Crystal record: TaSiGe2 (R3m)

TaSiGe2 was built from SnSiGe2 (R3m; itself made from SiGe by substitution) by replacing Sn by Ta.

How was it computed?
The geometry is from PBEsol (GPAW, 550 eV cutoff) under symmetry constraints.

Computing times, on virtual CPUs of a shared server
Method | k-points | One run
PBEsol (GPAW) | 10×10×10 | 3.8 min on 2 CPUs
LAK (VASP) | 10×10×10 | not given
One run is the wall time to compute the 4-atom cell from scratch, at fixed geometry with those k-points, plus any analysis of its bands, orbitals and charges, which differs between methods.

A machine-learned potential finds that this structure, once disturbed, distorts and gains at least 425 meV per atom. The density of states is a broadened average over interpolated bands, and can be 20% or more from the value at the Fermi level itself. The Fermi velocity is from interpolated bands, which at times puts it 10 to 20% too low.

Where are the atoms?
The crystal is trigonal (R3m). Its primitive cell in POSCAR format:
TaSiGe2
1.0
1.915 3.3168 0
-1.915 3.3168 0
0 -2.2112 7.1042
Si Ge Ta
1 2 1
Direct
0.9991 0.9991 0.9972
0.3729 0.3729 0.1186
0.8844 0.8844 0.6531
0.4937 0.4937 0.4811

What is known of its stability?
At 0 K, local-orbital PBE in the program CP2K finds a vibration that is very soft or unstable. In PBEsol it is unstable against its elements.

What does the calculation predict?
Method | Formation energy (eV/atom) | Volume per atom (Å³) | Density of states at E_F (states/eV per atom) | Mean Fermi velocity (10⁵ m/s)
PBEsol | 0.627 | 22.56 | 0.65 | 2.9

It has no band gap in PBEsol, and the states at the Fermi level are mainly Ta d. The machine-learned potential SevenNet-0 has no result, as it relaxes the crystal to another structure.